Computed properties of K3OsS4 (I4/mmm)

This crystal was built from Rb3OsO4 (I4/mmm) by replacing O by S, then replacing Rb by K.

VASP relaxed the cell in r2SCAN, with PBE PAW potentials (S, K_sv, Os), a 450 eV cutoff, Gaussian smearing of 0.1 eV. A copy was also relaxed with PBEsol (VASP).

Computing times, on virtual CPUs of a shared AMD EPYC server
Method | k-points | One run
r2SCAN (VASP) | 7×7×7 | 3.7 min on 4 CPUs
PBEsol (VASP) | 7×7×7 | 2.5 min on 2 CPUs
TASK (VASP) | 7×7×7 | 6.3 min on 2 CPUs
HSE06 (VASP) | 6×6×6 | 23 min on 16 CPUs
One run is the wall time to compute the 8-atom cell from scratch, at fixed geometry with those k-points, plus any analysis of its bands, orbitals and charges, which differs between methods. HSE06 (VASP) takes its exact exchange from every second k-point along each axis.

A machine-learned potential finds that this structure, once disturbed, distorts and gains at least 170 meV per atom. r2SCAN tends to overstate a metal's moments. The formation energy's elemental references include the S8 molecule. The density of states is a broadened average over interpolated bands, and can be 20% or more from the value at the Fermi level itself. Bulk K3OsS4 was computed with parallel spins. At its relaxed geometry under PBEsol, one antiparallel start ends within 15 meV per magnetic atom, so the true order is left open. That test may not hold for r2SCAN, which finds much larger moments.

Formation energy (eV/atom): r2SCAN gives −0.687, PBEsol gives −0.519
Spin moment per atom (μB): r2SCAN gives 0.15, PBEsol gives 0.08
Volume per atom (Å³): r2SCAN gives 26.68, PBEsol gives 25.41
Density of states at E_F (states/eV per atom): r2SCAN gives 0.50, PBEsol gives 0.70

It has no band gap in r2SCAN, and the states at the Fermi level are mainly S p and Os d. The machine-learned potential MACE-MPA-0 disagrees on the volume per atom, giving 31.54 Å³.

At 0 K, the machine-learned potential MACE-MPA-0 finds it unstable, with imaginary vibration at the zone centre (down to 54i cm⁻¹).

The crystal is tetragonal (I4/mmm). Its primitive cell in fractional coordinates:
a, b, c = 6.525, 6.525, 6.525 Å; α, β, γ = 107.95°, 107.95°, 112.57°
S 0.292 0.292 0.5839
S 0.708 0.708 0.4161
S 0.292 0.708 0
S 0.708 0.292 0
K 0 0 0
K 0.75 0.25 0.5
K 0.25 0.75 0.5
Os 0.5 0.5 0